Relaxed structures: BaSrBi4O8

In BaSrBi4O8, every Ba atom was replaced by Mg, Ca or Pb. Each began in the structure of BaSrBi4O8, and the atoms and the lattice relaxed within its symmetry.

SrMgBi4O8 (Cm), unstable to distortion according to a learned potential, relaxed in rev-vdW-DF2 (VASP):
{"group": "Cm", "cell": {"a": 19.061, "b": 4.383, "c": 5.746, "beta": 94.28}, "sites": [["Bi", "2a", 0.0776, 0.5, 0.2804], ["Bi", "2a", 0.0962, 0, 0.802], ["Bi", "2a", 0.3899, 0.5, 0.1876], ["Bi", "2a", 0.4318, 0, 0.7233], ["Mg", "2a", 0.2211, 0.5, 0.797], ["O", "2a", 0.0935, 0, 0.1814], ["O", "2a", 0.1137, 0.5, 0.9263], ["O", "2a", 0.1756, 0.5, 0.4627], ["O", "2a", 0.2046, 0, 0.821], ["O", "2a", 0.2834, 0.5, 0.0882], ["O", "2a", 0.3379, 0, 0.5344], ["O", "2a", 0.4014, 0, 0.074], ["O", "2a", 0.4355, 0.5, 0.8452], ["Sr", "2a", 0.2378, 0, 0.2766]]}

SrMgBi4O8 (Cm), unstable to distortion according to a learned potential, relaxed in HSE06+D3 (VASP):
{"group": "Cm", "cell": {"a": 19.315, "b": 4.334, "c": 5.734, "beta": 94.97}, "sites": [["Bi", "2a", 0.071, 0.5, 0.2747], ["Bi", "2a", 0.1116, 0, 0.8216], ["Bi", "2a", 0.4017, 0.5, 0.1897], ["Bi", "2a", 0.4179, 0, 0.7184], ["Mg", "2a", 0.2788, 0, 0.2022], ["O", "2a", 0.0703, 0, 0.1574], ["O", "2a", 0.1031, 0.5, 0.9338], ["O", "2a", 0.1621, 0.5, 0.4631], ["O", "2a", 0.2159, 0, 0.9149], ["O", "2a", 0.2969, 0.5, 0.1761], ["O", "2a", 0.3227, 0, 0.5378], ["O", "2a", 0.3847, 0, 0.0683], ["O", "2a", 0.4039, 0.5, 0.8184], ["Sr", "2a", 0.2593, 0.5, 0.7237]]}

SrCaBi4O8 (Cm), relaxed in rev-vdW-DF2 (VASP):
{"group": "Cm", "cell": {"a": 19.152, "b": 4.319, "c": 5.996, "beta": 94.42}, "sites": [["Bi", "2a", 0.0756, 0.5, 0.2795], ["Bi", "2a", 0.1015, 0, 0.8067], ["Bi", "2a", 0.3985, 0.5, 0.1862], ["Bi", "2a", 0.4238, 0, 0.7193], ["Ca", "2a", 0.2619, 0.5, 0.7462], ["O", "2a", 0.0922, 0, 0.1732], ["O", "2a", 0.0933, 0.5, 0.9259], ["O", "2a", 0.1761, 0.5, 0.4383], ["O", "2a", 0.2078, 0, 0.8463], ["O", "2a", 0.2923, 0.5, 0.1299], ["O", "2a", 0.322, 0, 0.5839], ["O", "2a", 0.4057, 0.5, 0.823], ["O", "2a", 0.4153, 0, 0.079], ["Sr", "2a", 0.234, 0, 0.2625]]}

SrCaBi4O8 (Cm), relaxed in HSE06+D3 (VASP):
{"group": "Cm", "cell": {"a": 19.57, "b": 4.277, "c": 6.107, "beta": 96.75}, "sites": [["Bi", "2a", 0.0834, 0.5, 0.2845], ["Bi", "2a", 0.0975, 0, 0.8276], ["Bi", "2a", 0.4018, 0.5, 0.1668], ["Bi", "2a", 0.4162, 0, 0.7157], ["Ca", "2a", 0.2576, 0.5, 0.7476], ["O", "2a", 0.0922, 0.5, 0.9397], ["O", "2a", 0.0961, 0, 0.1798], ["O", "2a", 0.1834, 0.5, 0.4173], ["O", "2a", 0.2004, 0, 0.8516], ["O", "2a", 0.2985, 0.5, 0.1233], ["O", "2a", 0.3151, 0, 0.6063], ["O", "2a", 0.4053, 0.5, 0.8193], ["O", "2a", 0.4137, 0, 0.0639], ["Sr", "2a", 0.2388, 0, 0.2566]]}

SrPbBi4O8 (Cm), relaxed in rev-vdW-DF2 (VASP):
{"group": "Cm", "cell": {"a": 19.414, "b": 4.373, "c": 5.975, "beta": 92.47}, "sites": [["Bi", "2a", 0.0716, 0.5, 0.2737], ["Bi", "2a", 0.1016, 0, 0.8065], ["Bi", "2a", 0.4005, 0.5, 0.1911], ["Bi", "2a", 0.4282, 0, 0.7255], ["O", "2a", 0.0786, 0, 0.1622], ["O", "2a", 0.0947, 0.5, 0.922], ["O", "2a", 0.1689, 0.5, 0.4316], ["O", "2a", 0.2068, 0, 0.8612], ["O", "2a", 0.2947, 0.5, 0.1459], ["O", "2a", 0.3295, 0, 0.583], ["O", "2a", 0.4116, 0.5, 0.8281], ["O", "2a", 0.412, 0, 0.082], ["Pb", "2a", 0.2359, 0, 0.2558], ["Sr", "2a", 0.2654, 0.5, 0.7313]]}

SrPbBi4O8 (Cm), relaxed in HSE06+D3 (VASP):
{"group": "Cm", "cell": {"a": 19.766, "b": 4.326, "c": 6.067, "beta": 93.64}, "sites": [["Bi", "2a", 0.0775, 0.5, 0.2783], ["Bi", "2a", 0.1002, 0, 0.8266], ["Bi", "2a", 0.4008, 0.5, 0.1735], ["Bi", "2a", 0.4223, 0, 0.7229], ["O", "2a", 0.0833, 0, 0.1697], ["O", "2a", 0.0949, 0.5, 0.9349], ["O", "2a", 0.1738, 0.5, 0.4148], ["O", "2a", 0.2026, 0, 0.8683], ["O", "2a", 0.2983, 0.5, 0.1362], ["O", "2a", 0.325, 0, 0.598], ["O", "2a", 0.4097, 0, 0.069], ["O", "2a", 0.4102, 0.5, 0.8254], ["Pb", "2a", 0.2396, 0, 0.2497], ["Sr", "2a", 0.2618, 0.5, 0.7328]]}

SrPbBi4O8 (Cm), held on the lattice of BaSrBi4O8, relaxed in r2SCAN+D3(BJ) (VASP):
{"group": "Cm", "cell": {"a": 19.419, "b": 4.385, "c": 6.08, "beta": 92.79}, "sites": [["Bi", "2a", 0.0748, 0.5, 0.273], ["Bi", "2a", 0.1016, 0, 0.8203], ["Bi", "2a", 0.3999, 0.5, 0.1788], ["Bi", "2a", 0.4251, 0, 0.7274], ["O", "2a", 0.0827, 0, 0.1665], ["O", "2a", 0.0981, 0.5, 0.9313], ["O", "2a", 0.1707, 0.5, 0.4268], ["O", "2a", 0.2062, 0, 0.8652], ["O", "2a", 0.2951, 0.5, 0.1411], ["O", "2a", 0.3278, 0, 0.5865], ["O", "2a", 0.4061, 0, 0.0721], ["O", "2a", 0.4104, 0.5, 0.8272], ["Pb", "2a", 0.2383, 0, 0.2517], ["Sr", "2a", 0.2632, 0.5, 0.7319]]}

SrPbBi4O8 (Cm), held on the lattice of BaSrBi4O8, relaxed in rev-vdW-DF2 (VASP):
{"group": "Cm", "cell": {"a": 19.401, "b": 4.414, "c": 6.163, "beta": 93.19}, "sites": [["Bi", "2a", 0.0744, 0.5, 0.275], ["Bi", "2a", 0.0991, 0, 0.8235], ["Bi", "2a", 0.4029, 0.5, 0.1744], ["Bi", "2a", 0.4252, 0, 0.7236], ["O", "2a", 0.0789, 0, 0.1673], ["O", "2a", 0.0945, 0.5, 0.9317], ["O", "2a", 0.1729, 0.5, 0.4217], ["O", "2a", 0.2047, 0, 0.8677], ["O", "2a", 0.2968, 0.5, 0.138], ["O", "2a", 0.3252, 0, 0.5929], ["O", "2a", 0.4118, 0.5, 0.8236], ["O", "2a", 0.4119, 0, 0.071], ["Pb", "2a", 0.2394, 0, 0.253], ["Sr", "2a", 0.2621, 0.5, 0.7365]]}

SrPbBi4O8 (Cm), held on the lattice of BaSrBi4O8, relaxed in HSE06+D3 (VASP) (doubtful: it relaxed to a cell whose proportions differ from the given one's by over 8%):
{"group": "Cm", "cell": {"a": 20.007, "b": 4.351, "c": 6.518, "beta": 98.6}, "sites": [["Bi", "2a", 0.0875, 0.5, 0.2731], ["Bi", "2a", 0.0934, 0, 0.8495], ["Bi", "2a", 0.4055, 0.5, 0.1515], ["Bi", "2a", 0.4133, 0, 0.7287], ["O", "2a", 0.0876, 0.5, 0.947], ["O", "2a", 0.0964, 0, 0.1774], ["O", "2a", 0.1874, 0.5, 0.3818], ["O", "2a", 0.1951, 0, 0.8695], ["O", "2a", 0.3039, 0.5, 0.1289], ["O", "2a", 0.3139, 0, 0.6091], ["O", "2a", 0.4081, 0, 0.0525], ["O", "2a", 0.4095, 0.5, 0.8276], ["Pb", "2a", 0.2538, 0.5, 0.7502], ["Sr", "2a", 0.2445, 0, 0.2531]]}
